Relaxed structures: LuVO4

In LuVO4, every V atom was replaced by P, As, Nb or Ta. Each began in the structure of LuVO4, and the atoms and the lattice relaxed within its symmetry.

LuPO4 (I41/amd), relaxed in PBEsol (VASP):
{"group": "I4_1/amd", "origin": 2, "cell": {"a": 6.743, "c": 5.904}, "sites": [["Lu", "4b", 0, 0.25, 0.375], ["O", "16h", 0, 0.0718, 0.71], ["P", "4a", 0, 0.25, 0.875]]}

LuAsO4 (I41/amd), relaxed in PBEsol (VASP):
{"group": "I4_1/amd", "origin": 2, "cell": {"a": 6.92, "c": 6.21}, "sites": [["As", "4a", 0, 0.25, 0.875], ["Lu", "4b", 0, 0.25, 0.375], ["O", "16h", 0, 0.0655, 0.6926]]}

LuPO4 (I41/amd), held on the lattice of LuVO4, relaxed in PBEsol (VASP):
{"group": "I4_1/amd", "origin": 2, "cell": {"a": 6.966, "c": 6.157}, "sites": [["Lu", "4b", 0, 0.25, 0.375], ["O", "16h", 0, 0.0767, 0.7117], ["P", "4a", 0, 0.25, 0.875]]}
